Relaxed structures from a DFT study of P on F's site in CaF2 (Fm-3m)

They can include metastable forms and reference structures, such as a clean host or a free molecule. Learned potentials proposed many of the starting structures, and made any amorphous part.

A periodic cell (Ca20F39P, charge -2), relaxed in r2SCAN:
60
Lattice="-2.7192 5.4383 8.1575 8.1575 5.4383 2.7192 -8.1575 5.4383 -2.7192" pbc="T T T"
P -6.796 6.803 -1.361
Ca -2.7 2.716 -0.01
Ca -2.741 8.157 0.003
Ca -5.381 5.36 0.067
F -1.36 6.803 1.297
F 1.35 9.275 1.349
F -1.414 9.492 1.348
F -4.026 4.005 1.418
F -1.393 4.135 1.351
F 1.346 4.329 1.364
F -4.045 6.788 1.4
F 1.363 6.802 1.356
F 4.082 6.798 1.413
F -4.089 9.511 1.371
F -6.777 6.789 1.665
Ca 2.696 5.433 2.724
Ca -2.72 5.453 2.711
Ca -5.436 8.165 2.727
Ca -0.01 8.167 2.693
Ca -2.728 10.876 2.719
Ca -0.07 2.809 2.771
F -1.394 6.832 3.945
F -9.518 9.474 4.044
F 1.349 4.107 4.13
F -1.422 4.159 4.13
F -4.079 6.8 4.078
F 1.301 6.798 4.075
F 3.949 6.77 4.105
F 6.488 6.808 4.09
F -6.784 9.529 4.085
F -4.078 9.52 4.076
F -1.374 9.532 4.067
F 1.358 9.465 4.102
F -4.077 12.237 4.075
F -1.398 12.256 4.108
Ca 2.715 8.147 5.435
Ca -2.72 8.166 5.425
Ca -5.429 10.872 5.435
Ca -0.004 10.886 5.414
Ca -2.715 13.588 5.435
Ca 0.007 5.446 5.454
F -1.354 6.816 6.482
F -1.349 9.556 6.744
F 1.423 9.596 6.736
F -4.106 6.785 6.754
F 1.406 6.812 6.764
F -6.749 9.488 6.806
F -4.07 9.509 6.779
F 4.079 9.518 6.795
F -6.49 12.232 6.791
F -3.95 12.209 6.762
F -1.302 12.242 6.793
F 1.391 12.271 6.925
Ca 0.065 8.24 8.086
Ca -2.698 10.875 8.144
Ca -2.78 16.231 8.09
Ca 2.719 10.889 8.159
Ca 0.007 13.606 8.177
F 4.021 9.443 9.452
F 1.383 9.567 9.511

A periodic cell (Ca20F39P), relaxed in r2SCAN:
60
Lattice="-2.7192 5.4383 8.1575 8.1575 5.4383 2.7192 -8.1575 5.4383 -2.7192" pbc="T T T"
P -7.149 6.794 -1.36
F -4.306 6.791 -1.365
F -4.034 4.057 -1.32
Ca -2.63 2.721 -0.01
Ca -0.016 5.445 0.013
Ca -2.827 8.1 -0.022
Ca -5.431 5.297 0.08
F -0.913 1.36 1.339
F -1.399 6.807 1.311
F 1.363 6.798 1.349
F 1.381 9.313 1.309
F -1.408 9.511 1.276
F -4.038 4.012 1.377
F -1.369 4.079 1.421
F 1.371 4.308 1.426
F -4.126 6.758 1.375
F 4.122 6.818 1.396
F -4.071 9.498 1.374
F -6.856 6.942 1.619
Ca -2.739 5.469 2.717
Ca 2.78 5.496 2.73
Ca 0 8.162 2.676
Ca -2.685 10.832 2.729
Ca -5.416 8.181 2.783
Ca 0.002 3.012 2.99
F -1.334 6.831 3.974
F -9.456 9.407 3.984
F -1.401 12.295 4.014
F -4.068 6.806 4.097
F 4.282 6.788 4.088
F 1.431 6.854 4.069
F -6.794 9.533 4.117
F -4.063 9.542 4.098
F -1.35 9.531 4.057
F 1.341 9.511 4.102
F -4.098 12.195 4.06
F -1.451 4.215 4.185
F 1.448 4.222 4.186
Ca -2.712 8.162 5.425
Ca 2.752 8.154 5.437
Ca -0.017 10.916 5.414
Ca -2.761 13.527 5.396
Ca 0.048 5.508 5.455
Ca -5.484 10.871 5.456
F -1.334 6.814 6.563
F 1.38 9.564 6.736
F -4.075 6.709 6.803
F 1.389 6.848 6.814
F -4.064 9.49 6.797
F 4.071 9.513 6.771
F -1.382 9.57 6.76
F -4.17 12.188 6.788
F -1.405 12.221 6.771
F 1.366 12.226 6.883
Ca -2.756 16.007 7.896
Ca -0.015 8.292 8.051
Ca 2.709 10.871 8.136
Ca 0.024 13.553 8.155
F 3.969 9.356 9.397
F 1.348 9.538 9.496

A periodic cell (Ca20F39P, charge +4), relaxed in r2SCAN:
60
Lattice="-2.7192 5.4383 8.1575 8.1575 5.4383 2.7192 -8.1575 5.4383 -2.7192" pbc="T T T"
F -5.09 6.824 -1.294
P -5.642 7.941 -0.18
Ca -2.571 2.678 -0.071
Ca -5.306 4.879 0.091
Ca -2.617 8.308 0.15
F -6.765 6.813 0.359
F -4.261 6.698 1.192
F 3.837 3.88 1.344
F -1.297 4.206 1.331
F 1.408 3.044 1.426
F -3.899 3.951 1.429
F 1.339 6.598 1.39
F -1.432 6.884 1.41
F 1.392 9.49 1.358
F -4.037 9.601 1.42
F -1.281 9.556 1.416
Ca -0.508 2.872 2.832
Ca -2.74 5.511 2.759
Ca 2.838 5.632 2.813
Ca 0.006 8.117 2.786
Ca -5.35 8.286 2.837
Ca -2.617 10.887 2.767
F 1.273 3.936 3.897
F -4.074 6.866 4.022
F -6.781 9.536 4.021
F -1.324 6.811 4.147
F 4.235 6.824 4.076
F 6.99 6.819 4.063
F -9.546 9.509 4.095
F -3.992 9.527 4.082
F -1.319 9.508 4.141
F -3.993 12.216 4.103
F -1.505 4.191 4.196
F 1.437 6.774 4.16
F 1.365 9.508 4.159
F -1.321 12.26 4.168
Ca -5.342 10.79 5.353
Ca -0.023 5.439 5.483
Ca 2.848 8.116 5.5
Ca -2.693 8.156 5.455
Ca -0.104 10.872 5.489
Ca -2.832 13.64 5.502
F 1.333 12.298 6.548
F -4.034 6.772 6.739
F -6.706 9.484 6.729
F 1.438 9.63 6.712
F -4.039 9.536 6.767
F 4.07 9.553 6.816
F -4.405 12.291 6.828
F -1.484 12.274 6.812
F -1.328 6.796 6.928
F 1.463 6.776 6.861
F -1.401 9.612 6.906
Ca 0.121 8.267 7.68
Ca -2.889 11.026 8.082
Ca 2.752 10.95 8.066
Ca -0.018 13.559 8.075
F 1.377 12.211 9.448
F 3.955 9.562 9.546
Ca 5.406 10.811 10.812

A periodic cell (Ca20F39P, charge -1, atomic moments summing to 0.5 μB), relaxed in r2SCAN:
60
Lattice="-2.7192 5.4383 8.1575 8.1575 5.4383 2.7192 -8.1575 5.4383 -2.7192" pbc="T T T"
P -6.801 6.797 -1.357
F -4.042 4.064 -1.336
Ca -2.707 2.706 -0.009
Ca -2.729 8.146 0
Ca -5.314 5.364 0.129
F -1.347 6.802 1.315
F -1.395 9.503 1.334
F -4 4.01 1.424
F -1.37 4.117 1.375
F 1.357 4.175 1.358
F -4.04 6.798 1.403
F 1.364 6.8 1.357
F 4.074 6.798 1.396
F 1.357 9.422 1.354
F -4.095 9.498 1.355
F -6.778 6.797 1.62
Ca 2.696 5.418 2.708
Ca -2.708 5.463 2.73
Ca -5.445 8.172 2.742
Ca 0.006 8.178 2.692
Ca -2.742 10.867 2.708
Ca -0.129 2.802 2.834
F -1.368 6.836 3.967
F 1.337 4.096 4.111
F -4.077 6.806 4.077
F 1.322 6.799 4.063
F 3.973 6.76 4.082
F 6.534 6.802 4.092
F -9.536 9.493 4.064
F -6.797 9.539 4.095
F -4.075 9.518 4.077
F -1.356 9.542 4.058
F 1.383 9.484 4.084
F -4.074 12.233 4.075
F -1.402 12.244 4.111
F -1.427 4.152 4.151
Ca 0.009 5.456 5.444
Ca 2.739 8.137 5.422
Ca -2.705 8.171 5.412
Ca -5.411 10.867 5.445
Ca -0.001 10.896 5.425
Ca -2.731 13.576 5.447
F -1.348 6.82 6.529
F -4.105 6.793 6.75
F 1.434 9.589 6.713
F 1.416 6.802 6.758
F -4.058 9.496 6.795
F -1.333 9.546 6.759
F 4.082 9.518 6.796
F -6.532 12.236 6.781
F -3.969 12.2 6.787
F -1.317 12.244 6.805
F 1.37 12.276 6.903
Ca 0.133 8.239 8.021
Ca 2.711 10.899 8.139
Ca -2.691 10.861 8.16
Ca -0.002 13.618 8.18
F 4.006 9.45 9.447
F 1.37 9.553 9.491
Ca 5.319 10.799 10.752

A periodic cell (Ca20F39P, charge +1, atomic moments summing to 0.6 μB), relaxed in r2SCAN:
60
Lattice="-2.7192 5.4383 8.1575 8.1575 5.4383 2.7192 -8.1575 5.4383 -2.7192" pbc="T T T"
F -4.04 6.706 -1.34
P -6.823 6.798 -0.925
Ca -2.647 2.612 -0.038
Ca -5.147 5.023 0.023
Ca -2.773 8.11 0.01
F -6.843 6.776 0.827
F -1.458 4.213 1.301
F 1.311 4.263 1.345
F 1.43 9.32 1.334
F 4.083 4.08 1.365
F -4.208 6.716 1.381
F -1.416 6.833 1.41
F 1.35 6.8 1.353
F -4.088 9.501 1.351
F -1.382 9.487 1.356
F -3.946 3.912 1.458
Ca 2.704 5.461 2.715
Ca 0.01 8.14 2.729
Ca -5.392 8.248 2.739
Ca -2.695 10.893 2.701
Ca -0.278 3.138 2.782
Ca -2.788 5.537 2.768
F 4.082 6.751 4.046
F 1.296 4.067 4.129
F 1.351 6.785 4.108
F 6.787 6.809 4.073
F -4.096 6.863 4.102
F -9.523 9.483 4.073
F -4.043 9.535 4.08
F 1.417 9.531 4.087
F -6.782 9.552 4.088
F -1.349 9.555 4.058
F -4.044 12.228 4.068
F -1.309 12.357 4.064
F -1.5 4.271 4.196
F -1.351 6.86 4.187
Ca -5.396 10.876 5.432
Ca -0.041 10.863 5.385
Ca -2.752 13.586 5.441
Ca -0.004 5.505 5.545
Ca 2.739 8.113 5.453
Ca -2.705 8.169 5.479
F 1.362 12.256 6.565
F -6.659 9.361 6.725
F -4.039 6.722 6.772
F 1.382 6.851 6.834
F -4.032 9.496 6.802
F -1.33 9.536 6.764
F 4.043 9.528 6.802
F 1.374 9.581 6.75
F -4.086 12.237 6.801
F -1.363 12.213 6.755
F -1.347 6.795 7.086
Ca 0.094 8.328 8.1
Ca -2.735 10.94 8.139
Ca 2.72 10.887 8.113
Ca 0.013 13.523 8.089
Ca -2.807 16.117 8.096
F 1.365 12.184 9.439
F 4.011 9.45 9.488

A periodic cell (Ca20F39P, charge +3, atomic moments summing to 0.6 μB), relaxed in r2SCAN:
60
Lattice="-2.7192 5.4383 8.1575 8.1575 5.4383 2.7192 -8.1575 5.4383 -2.7192" pbc="T T T"
F -6.018 6.247 -1.831
Ca -5.399 4.944 -0.053
P -5.453 7.893 -0.15
Ca -2.605 2.694 -0.043
Ca -2.538 8.39 0.113
F -6.649 6.956 0.581
F -4.257 6.746 1.24
F -1.325 4.201 1.343
F -3.974 4.013 1.374
F 1.301 6.428 1.422
F -1.451 6.887 1.376
F 1.387 9.186 1.369
F -3.975 9.598 1.434
F -1.214 9.626 1.433
F 1.54 3.269 1.593
Ca -2.773 5.501 2.74
Ca 2.832 5.583 2.835
Ca -0.005 8.082 2.782
Ca -5.369 8.298 2.83
Ca -2.585 10.93 2.77
Ca -0.382 2.921 2.863
F -4.106 6.859 4.037
F 1.28 4.079 4.063
F -1.36 6.788 4.065
F 4.24 6.833 4.099
F 7.032 6.868 4.09
F -9.473 9.506 4.087
F -6.779 9.527 4.06
F -1.335 9.502 4.144
F -3.991 9.557 4.061
F 1.337 9.577 4.145
F -3.969 12.249 4.1
F -1.514 4.194 4.182
F 1.434 6.835 4.152
F -1.251 12.27 4.184
Ca -5.343 10.804 5.34
Ca -2.727 8.154 5.421
Ca -10.755 10.872 5.403
Ca -0.007 5.461 5.462
Ca 2.817 8.156 5.478
Ca -0.1 10.811 5.535
Ca -2.786 13.654 5.502
F 1.343 12.26 6.564
F -1.366 6.846 6.689
F -6.671 9.495 6.718
F -4.045 6.789 6.785
F 1.482 6.773 6.847
F -4.045 9.538 6.762
F 1.396 9.556 6.763
F 4.054 9.556 6.813
F -4.4 12.312 6.801
F -1.473 12.26 6.822
F -1.413 9.568 6.964
Ca 0.062 8.139 7.818
Ca 2.741 10.922 8.121
Ca -2.89 11.008 8.079
Ca 0.023 13.533 8.071
F 1.306 9.461 9.484
F 4.09 9.6 9.542
F 1.362 12.237 9.475

A periodic cell (Ca20F39P, charge +5, atomic moments summing to 0.9 μB), relaxed in r2SCAN:
60
Lattice="-2.7192 5.4383 8.1575 8.1575 5.4383 2.7192 -8.1575 5.4383 -2.7192" pbc="T T T"
F -5.121 6.783 -1.325
P -5.695 7.89 -0.233
Ca -2.578 2.709 -0.091
Ca -5.332 4.844 0.064
Ca -2.562 8.317 0.175
F -6.782 6.771 0.335
F -4.431 6.917 1.013
F -1.263 4.194 1.329
F 1.357 2.934 1.376
F -3.874 4.064 1.438
F 1.341 6.608 1.413
F -1.455 6.87 1.44
F 1.37 9.466 1.355
F -4.053 9.609 1.393
F -1.274 9.557 1.445
F 3.592 3.676 1.592
Ca -0.535 2.795 2.796
Ca -2.627 5.473 2.814
Ca 2.869 5.722 2.83
Ca 0.012 8.113 2.809
Ca -2.636 10.888 2.775
Ca -5.309 8.32 2.873
F 1.546 3.687 3.614
F -3.998 6.886 3.933
F 6.934 6.791 4.031
F -6.787 9.564 3.964
F 4.24 6.903 4.091
F -9.567 9.521 4.114
F -1.302 9.521 4.145
F -3.985 9.558 4.106
F -3.99 12.239 4.116
F -1.35 4.172 4.218
F 1.431 6.708 4.205
F -1.309 6.825 4.193
F 1.383 9.479 4.203
F -1.331 12.237 4.183
Ca -5.344 10.82 5.366
Ca 2.871 8.148 5.518
Ca -2.683 8.203 5.456
Ca -0.082 10.878 5.506
Ca -2.812 13.634 5.532
Ca -0.06 5.505 5.573
F 1.374 12.321 6.527
F -4.014 6.82 6.715
F -6.714 9.465 6.698
F -4.039 9.568 6.777
F 4.158 9.567 6.824
F 1.48 9.658 6.81
F -4.389 12.312 6.84
F -1.453 12.28 6.82
F 1.47 6.805 6.882
F -1.398 9.63 6.906
F -1.36 6.807 6.961
Ca 0.099 8.269 7.666
Ca 2.843 11.042 8.003
Ca -2.872 11.048 8.087
Ca -0.014 13.557 8.071
F 1.402 12.158 9.415
F 3.873 9.593 9.525
Ca 5.366 10.799 10.803

A periodic cell (Ca20F39P, charge +6), relaxed in r2SCAN:
60
Lattice="-2.7192 5.4383 8.1575 8.1575 5.4383 2.7192 -8.1575 5.4383 -2.7192" pbc="T T T"
F -4.2 4.113 -1.35
F -6.846 5.212 -1.349
P -6.844 6.823 -1.349
F -5.22 6.819 -1.329
Ca -2.691 2.771 -0.133
Ca -0.208 5.61 -0.034
Ca -2.823 8.214 0.156
F -6.864 6.82 0.275
Ca -5.133 5.081 0.371
F -0.31 1.39 1.351
F 1.316 2.995 1.371
F -1.253 4.127 1.387
F 3.892 4.111 1.376
F -4.218 6.793 1.354
F 1.326 6.813 1.372
F -4.106 9.579 1.398
F -1.312 9.555 1.371
F -3.819 3.933 1.52
F -1.473 6.856 1.505
Ca -5.402 8.268 2.741
Ca 2.855 5.607 2.783
Ca -2.763 10.801 2.802
Ca -2.763 5.541 2.886
Ca -0.083 8.028 2.9
Ca -0.399 3.121 3.086
F 1.33 9.521 3.941
F 1.329 4.085 4.009
F 4.41 6.79 4.026
F -1.383 12.281 3.994
F -4.112 6.901 4.089
F -6.804 9.491 4.083
F -4.114 9.533 4.094
F -1.419 9.492 4.099
F -4.116 12.167 4.089
F 1.459 6.781 4.17
F -9.555 9.523 4.247
F -1.557 4.266 4.401
F -1.326 6.844 4.457
Ca -2.823 8.268 5.443
Ca -5.462 10.802 5.383
Ca -0.177 10.856 5.383
Ca -2.92 13.524 5.442
Ca 0.107 5.42 5.523
Ca 2.844 8.092 5.46
F 1.26 12.283 6.446
F 1.481 9.7 6.509
F -1.528 12.221 6.736
F -4.017 6.791 6.82
F 4.044 9.534 6.807
F -4.123 9.577 6.792
F 1.311 6.837 6.914
F -1.398 9.524 6.897
F -4.479 12.228 6.878
Ca 0.327 8.552 7.824
F -1.385 6.82 7.904
Ca 2.692 10.981 8.005
Ca 0.014 13.468 8.001
F 3.739 9.369 9.368
F 1.399 12.286 9.394
Ca 5.056 10.519 10.524

A periodic cell (Ca20F39P, charge +2), relaxed in r2SCAN:
60
Lattice="-2.7192 5.4383 8.1575 8.1575 5.4383 2.7192 -8.1575 5.4383 -2.7192" pbc="T T T"
F -6.729 5.144 -1.342
F -4.177 6.764 -1.331
Ca -2.694 2.662 -0.057
Ca -2.726 8.133 -0.022
Ca -5.048 5.268 0.138
F -1.401 4.175 1.268
F 1.399 4.2 1.317
F -6.683 6.539 1.261
F 1.361 7.047 1.313
F -1.271 9.421 1.255
F -4.047 9.496 1.326
F -3.915 3.966 1.447
F -4.035 6.801 1.407
F -1.345 6.782 1.411
P 0.239 11.621 2.61
Ca -0.068 3.362 2.741
Ca 2.775 5.492 2.699
Ca -5.384 8.187 2.735
Ca -2.727 10.777 2.668
Ca -2.734 5.51 2.795
Ca -0.047 8.141 2.796
F 6.74 6.651 3.942
F -1.098 12.484 3.92
F 4.106 6.756 4.045
F 1.515 9.388 3.997
F 1.423 4.104 4.144
F 1.347 6.738 4.082
F -4.092 6.812 4.082
F -6.779 9.508 4.079
F -4.088 9.505 4.064
F -1.436 9.498 4.133
F -3.948 12.174 4.059
F -1.424 4.252 4.221
F -1.35 6.844 4.183
F -9.531 9.439 4.164
Ca 2.787 8.076 5.436
Ca -0.004 10.726 5.445
Ca -5.418 10.856 5.427
Ca -2.733 13.585 5.411
Ca -2.75 8.168 5.475
Ca 0.022 5.498 5.563
F 1.362 12.19 6.647
F -4.124 6.773 6.705
F 1.36 9.463 6.742
F -1.352 12.177 6.664
F 1.417 6.809 6.839
F -6.811 9.409 6.769
F -4.087 9.523 6.789
F -1.356 9.489 6.824
F 4.071 9.496 6.773
F -4.112 12.238 6.78
F -1.37 6.794 6.975
Ca 0.083 13.504 8.022
Ca 0.057 8.199 8.144
Ca 2.686 10.843 8.068
Ca -2.726 10.957 8.093
F 4.006 9.451 9.398
F 1.363 12.191 9.432
F 1.361 9.506 9.496
Ca 5.278 10.783 10.605

A periodic cell (Ca20F39P, charge +1, atomic moments summing to 0.6 μB), relaxed in r2SCAN:
60
Lattice="-2.7192 5.4383 8.1575 8.1575 5.4383 2.7192 -8.1575 5.4383 -2.7192" pbc="T T T"
F -4.018 4.049 -1.135
Ca -2.66 2.671 0.033
Ca -0.065 5.48 -0.008
Ca -2.753 8.178 0.009
Ca -5.425 5.17 0.451
F 1.316 4.003 1.31
F -4.082 6.746 1.32
F -6.83 6.768 1.267
F -4.112 9.495 1.323
F -1.413 9.512 1.325
F -1.358 4.097 1.373
F -1.408 6.809 1.365
F 1.328 6.789 1.354
F 1.241 9.525 1.404
F -3.978 3.942 1.54
Ca 2.696 5.442 2.702
Ca -0.052 8.111 2.733
Ca -5.463 8.164 2.675
Ca -2.719 10.866 2.697
Ca -0.042 2.792 2.767
Ca -2.693 5.436 2.777
F -4.113 6.807 4.027
F -6.774 9.488 4.043
F -4.096 9.511 4.02
F -1.385 9.536 4.035
F -1.409 12.28 4.047
F -1.372 4.093 4.121
F 1.333 4.087 4.069
F -1.371 6.798 4.103
F 1.369 6.762 4.078
F 4.126 6.751 4.06
F 6.973 6.792 4.072
F -9.6 9.533 4.07
F -4.092 12.184 4.089
F 1.258 9.384 4.187
Ca -2.775 8.188 5.375
Ca -5.431 10.796 5.396
Ca -0.079 10.964 5.396
Ca -2.776 13.589 5.439
Ca -0.018 5.464 5.497
Ca 2.746 8.081 5.478
P -8.31 11.397 6.115
F -6.852 12.325 6.631
F -1.451 9.662 6.693
F 1.385 9.657 6.693
F 1.305 12.288 6.749
F -4.136 6.788 6.755
F -1.483 6.923 6.762
F 1.342 6.913 6.772
F -4.09 9.499 6.783
F 4.054 9.519 6.839
F -4.19 12.22 6.797
F -1.411 12.299 6.809
Ca -0.031 8.496 7.918
Ca 2.677 10.928 8.114
Ca -0.017 13.649 8.175
F 1.315 9.534 9.465
F 3.978 9.489 9.483
F 1.326 12.255 9.5
Ca 5.276 10.812 10.758

A periodic cell (Ca20F39P, charge +1, atomic moments summing to 0.6 μB), relaxed in r2SCAN:
60
Lattice="-2.7192 5.4383 8.1575 8.1575 5.4383 2.7192 -8.1575 5.4383 -2.7192" pbc="T T T"
P -6.822 6.771 -1.082
Ca -2.658 2.614 -0.055
Ca -5.195 5.051 -0.004
Ca -2.793 8.1 -0.006
F -6.846 6.772 0.702
F -1.463 4.196 1.29
F 1.308 4.25 1.34
F 1.337 6.785 1.34
F 1.405 9.288 1.327
F -4.096 9.491 1.339
F -1.4 9.466 1.345
F -3.966 3.912 1.426
F -4.215 6.704 1.367
F -1.425 6.816 1.399
Ca 2.702 5.445 2.699
Ca -0.004 8.119 2.725
Ca -5.403 8.234 2.717
Ca -2.711 10.878 2.689
Ca -0.258 3.091 2.762
Ca -2.79 5.505 2.752
F 4.076 6.746 4.027
F -9.531 9.454 4.046
F -1.364 9.535 4.036
F 1.293 4.057 4.123
F 1.347 6.773 4.092
F 6.773 6.8 4.078
F -4.103 6.85 4.087
F -6.791 9.538 4.08
F -4.053 9.519 4.071
F 1.399 9.516 4.073
F -4.057 12.212 4.053
F -1.314 12.334 4.055
F -1.494 4.243 4.172
F -1.359 6.84 4.188
Ca 2.737 8.101 5.434
Ca -5.408 10.861 5.423
Ca -0.045 10.856 5.358
Ca -2.761 13.565 5.418
Ca -0.012 5.482 5.53
Ca -2.717 8.162 5.468
F 1.348 12.251 6.535
F -6.681 9.361 6.715
F -1.332 9.518 6.741
F 1.38 9.585 6.721
F -1.373 12.194 6.744
F -4.042 6.702 6.761
F 1.375 6.847 6.815
F -4.043 9.484 6.79
F 4.042 9.513 6.781
F -6.764 12.143 6.803
F -4.093 12.22 6.794
F -1.346 6.769 7.105
Ca 0.102 8.332 8.08
Ca -2.741 10.917 8.125
Ca 2.715 10.876 8.1
Ca 0.009 13.509 8.076
Ca -2.823 16.077 8.067
F 1.358 12.178 9.418
F 3.993 9.422 9.457
F 1.364 9.519 9.511

A periodic cell (Ca20F39P), relaxed in r2SCAN:
60
Lattice="-2.7192 5.4383 8.1575 8.1575 5.4383 2.7192 -8.1575 5.4383 -2.7192" pbc="T T T"
F -4.024 4.057 -1.316
P -5.656 7.171 -0.634
Ca -2.643 2.623 0.014
Ca -0.107 5.522 -0.035
Ca -2.838 8.143 0.016
Ca 0.042 10.834 0.04
Ca -5.377 4.847 0.283
F 1.228 4.273 1.23
F -6.986 6.786 1.32
F 1.335 6.84 1.341
F -1.391 4.103 1.357
F -1.416 6.805 1.38
F -4.073 9.484 1.398
F -1.379 9.507 1.35
F 1.343 9.453 1.419
F -3.931 3.797 1.558
F -4.028 6.533 1.574
Ca -5.452 8.074 2.619
Ca -0.049 2.834 2.716
Ca 2.689 5.372 2.684
Ca -0.065 8.096 2.719
Ca -2.72 10.846 2.72
Ca -2.683 5.373 2.837
F 1.369 6.752 4.042
F -1.402 9.497 4.046
F 1.313 4.101 4.105
F 4.11 6.688 4.054
F -4.087 6.796 4.139
F -1.362 6.776 4.138
F 6.939 6.794 4.099
F -9.525 9.527 4.112
F -6.813 9.484 4.079
F -4.117 9.484 4.056
F -4.107 12.18 4.103
F -1.457 12.262 4.066
F -1.368 4.053 4.157
F 1.224 9.35 4.224
Ca -2.766 8.158 5.426
Ca -5.465 10.817 5.395
Ca -0.085 10.923 5.398
Ca -0.013 5.428 5.473
Ca 2.718 8.037 5.504
Ca -2.778 13.584 5.477
F -6.779 12.498 6.429
F 1.308 6.783 6.721
F -1.467 9.629 6.683
F 1.391 9.597 6.731
F -4.05 6.746 6.829
F -4.109 9.487 6.792
F -4.197 12.227 6.792
F 1.327 12.234 6.757
F -1.407 12.275 6.795
F -1.395 6.853 6.858
F 4.052 9.484 6.871
Ca -0.071 8.417 7.941
Ca -0.001 13.573 8.146
Ca 2.725 10.906 8.159
F 1.376 9.64 9.453
F 1.357 12.28 9.512
F 4.07 9.498 9.572

A periodic cell (Ca20F39P, charge -1, atomic moments summing to 0.5 μB), relaxed in r2SCAN:
60
Lattice="-2.7192 5.4383 8.1575 8.1575 5.4383 2.7192 -8.1575 5.4383 -2.7192" pbc="T T T"
P -6.83 6.77 -1.155
Ca -2.664 2.675 -0.027
Ca -5.166 5.246 -0.007
Ca 0.025 5.423 0.011
Ca -2.731 8.126 0.008
F -1.374 6.772 1.34
F -1.349 9.437 1.332
F -4.078 9.48 1.348
F -3.956 3.976 1.416
F -1.371 4.092 1.39
F 1.37 4.178 1.367
F -4.137 6.755 1.404
F 1.358 6.797 1.351
F 4.092 6.77 1.411
F 1.459 9.393 1.373
F -7.203 7.259 1.864
Ca -2.726 5.477 2.741
Ca 2.724 5.455 2.711
Ca -5.446 8.193 2.745
Ca 0.032 8.207 2.698
Ca -2.738 10.864 2.684
Ca -0.125 2.949 2.949
F 6.502 6.597 3.884
F -1.351 6.858 4.001
F -1.515 12.279 4.017
F 1.377 4.285 4.113
F -4.064 6.819 4.062
F 3.964 6.773 4.117
F 1.319 6.912 4.09
F -9.522 9.498 4.091
F -6.79 9.546 4.081
F -4.055 9.52 4.072
F -1.336 9.553 4.059
F 1.448 9.629 4.099
F -4.109 12.24 4.086
F -1.465 4.228 4.214
Ca -2.693 8.176 5.408
Ca 2.724 8.167 5.448
Ca -5.38 10.862 5.42
Ca -0.01 10.915 5.413
Ca 0.013 5.505 5.478
Ca -2.735 13.582 5.451
F -1.359 6.836 6.633
F -4.069 6.794 6.69
F -6.676 9.413 6.732
F 1.393 6.815 6.809
F -4.031 9.507 6.801
F -1.34 9.546 6.769
F 4.067 9.526 6.798
F 1.376 9.555 6.756
F -6.535 12.147 6.819
F -3.976 12.21 6.801
F -1.328 12.237 6.783
F 1.423 12.222 6.945
Ca 0.051 8.202 8.09
Ca 0.02 13.574 8.131
Ca 2.721 10.864 8.158
F 4.019 9.448 9.473
F 1.367 9.504 9.507
Ca 5.341 10.824 10.763

A periodic cell (Ca20F39P, charge -1, atomic moments summing to 0.5 μB), relaxed in r2SCAN:
60
Lattice="-2.7192 5.4383 8.1575 8.1575 5.4383 2.7192 -8.1575 5.4383 -2.7192" pbc="T T T"
P -6.869 6.337 -1.363
Ca -2.722 2.724 -0.06
Ca -2.755 8.136 -0.036
Ca -5.198 5.238 0.203
F 1.257 6.716 1.231
F -1.279 9.483 1.193
F -1.333 4.082 1.344
F 1.351 4.134 1.331
F 4.029 4.107 1.346
F -1.387 6.797 1.288
F -4.054 9.522 1.315
F -4.057 6.798 1.395
F -3.912 3.969 1.479
F -6.88 6.988 1.608
F 2.197 8.699 2.16
Ca -2.686 10.898 2.612
Ca -2.657 5.474 2.722
Ca 2.677 5.509 2.664
Ca -5.438 8.224 2.716
Ca 0.08 8.231 2.673
Ca 0.022 2.807 2.773
F 6.669 6.762 3.904
F -1.324 6.866 3.943
F -4.074 6.828 4.011
F -4.076 9.589 4.011
F -1.346 9.576 3.98
F -4.083 12.26 4.021
F -1.413 12.282 3.991
F -1.374 4.137 4.123
F 1.377 4.187 4.069
F 1.32 6.835 4.083
F 4.028 6.781 4.054
F -9.598 9.468 4.101
F -6.827 9.561 4.057
F 1.371 9.623 4.277
Ca -2.719 8.233 5.309
Ca -0.007 5.479 5.432
Ca 2.704 8.154 5.418
Ca -5.425 10.928 5.389
Ca -0.024 10.955 5.419
Ca -2.734 13.572 5.377
F -1.472 6.807 6.499
F -4.204 6.883 6.59
F -4.018 9.526 6.733
F -1.355 9.533 6.723
F -6.583 9.58 6.736
F -4.052 12.232 6.743
F -1.368 12.264 6.74
F 1.338 6.835 6.778
F 1.336 9.538 6.806
F 4.073 9.557 6.76
F -6.724 12.251 6.781
F 1.342 12.298 6.869
Ca -0.033 8.198 8.118
Ca -2.737 10.858 8.101
Ca 2.632 10.887 8.061
Ca 0.009 13.642 8.206
F 3.919 9.423 9.331
F 1.352 12.222 9.5
Ca 5.169 10.877 10.453
